Computed properties of Sr3ZnGe3Si2 (P-62m)

Sr3ZnGe3Si2 was built from Sr3ZnAl3Si2 (P-62m) by replacing Al by Ge.

How was it computed?
Our DFT code relaxed the cell in r2SCAN, with our DFT code's soft PAW datasets, plane waves to 500 eV, Gaussian smearing of 0.1 eV. A copy was also relaxed with PBEsol (our DFT code) and the machine-learned potential MACE-MPA-0.

Computing times, on virtual CPUs of a shared AMD EPYC server
Method | k-points | One run
r2SCAN (our DFT code) | 5×5×6 | 66 s on 1 CPU
PBEsol (our DFT code) | 5×5×6 | 31 s on 1 CPU
revTPSS (VASP) | 5×5×6 | not given
HSE06 (our DFT code) | 5×5×6 | 69 s on 4 CPUs
HISS (our DFT code) | 5×5×6 | 62 s on 4 CPUs
MACE-MPA-0 | n/a | under 1 s on 1 CPU
One run is the wall time to compute the 9-atom cell from scratch, at fixed geometry with those k-points, plus any analysis of its bands, orbitals and charges, which differs between methods.

A machine-learned potential finds that this structure, once disturbed, distorts and gains at least 149 meV per atom. The density of states is a broadened average over interpolated bands, and can be 20% or more from the value at the Fermi level itself.

What does the calculation predict?
Property | Method and value
Formation energy (eV/atom) | r2SCAN gives −0.309, PBEsol gives −0.334, MACE-MPA-0 gives −0.301
Volume per atom (Å³) | r2SCAN gives 24.27, PBEsol gives 22.69, MACE-MPA-0 gives 23.75
Bulk modulus (GPa) | PBEsol gives 46, MACE-MPA-0 gives 43
Density of states at E_F (states/eV per atom) | r2SCAN gives 0.31, PBEsol gives 0.38
Shear modulus (GPa) | PBEsol gives 23, MACE-MPA-0 gives 18
Debye temperature from elasticity (K) | PBEsol gives 256, MACE-MPA-0 gives 225

It has no band gap in r2SCAN. It has none in HSE06 or HISS either.

What is known of its stability?
At 0 K, PBEsol finds it unstable, with imaginary vibration at the zone centre (down to 75i cm⁻¹).

Where are the atoms?
data_Sr3ZnGe3Si2
_symmetry_space_group_name_H-M 'P-62m'
_symmetry_Int_Tables_number 189
_cell_length_a 7.344
_cell_length_b 7.344
_cell_length_c 4.677
_cell_angle_alpha 90
_cell_angle_beta 90
_cell_angle_gamma 120
loop_
_atom_site_label
_atom_site_fract_x
_atom_site_fract_y
_atom_site_fract_z
Ge1 0 0.303 0.5
Si1 0.3333 0.6667 0.5
Zn1 0 0 0
Sr1 0 0.6134 0